K3Ta2NbO9 (P-3m1)

The starting structure is that of KTaO3 (Pm-3m), with 1/3 of the Ta replaced by Nb in one ordered arrangement.

PBE: plane-wave DFT (VASP), gave the structure
HSE06@PBE: hybrid DFT (GPAW), at the PBE geometry
SevenNet-l3i5: machine-learned potential, relaxed for itself

Computing times, on virtual CPUs of a shared server
Method | k-points | One run
PBE (VASP) | 6×6×4 | not given
HSE06@PBE (GPAW) | 3×3×2 | 3.7 min on 4 CPUs
SevenNet-l3i5 | n/a | 1.2 s on 1 CPU
One run is the wall time to compute the 15-atom cell from scratch, at fixed geometry with those k-points, plus any analysis of its bands, orbitals and charges, which differs between methods.

The crystal is trigonal (P-3m1). Its primitive cell in extended XYZ format, in Å:
15
Lattice="5.696 0 0 -2.848 4.9329 0 0 0 6.9759" pbc="T T T"
O 2.848 0 0
O -1.425 4.111 2.326
O 1.425 4.111 2.326
O 0 1.644 2.326
O 4.273 0.822 4.65
O 1.424 0.822 4.65
O 2.848 3.289 4.65
O 1.424 2.466 0
O -1.424 2.466 0
K 2.848 1.644 2.331
K 0 3.289 4.645
K 0 0 0
Nb 0 0 3.488
Ta 0 3.289 1.162
Ta 2.848 1.644 5.814

Ta has 6 O at 2.01 to 2.02 Å; Nb has 6 O at 2.01 Å.

Property | Method and value
Band gap (eV) | PBE gives 1.87, HSE06@PBE gives 3.69
Formation energy (eV/atom) | PBE gives −2.632, SevenNet-l3i5 gives −2.591
Volume per atom (Å³) | PBE gives 13.07, SevenNet-l3i5 gives 13.18
Bulk modulus (GPa) | SevenNet-l3i5 gives 181
Harmonic-mean electron mass (m_e) | PBE gives 0.408

In PBE the gap is indirect; the valence edge is mainly O p; the conduction edge is mainly Ta d and Nb d.

A sample of this composition has been made, with a cell that fits Pm-3m (Wang et al., 2008).

At 0 K, SevenNet-l3i5 finds it unstable, with imaginary vibration at the zone centre (down to 129i cm⁻¹).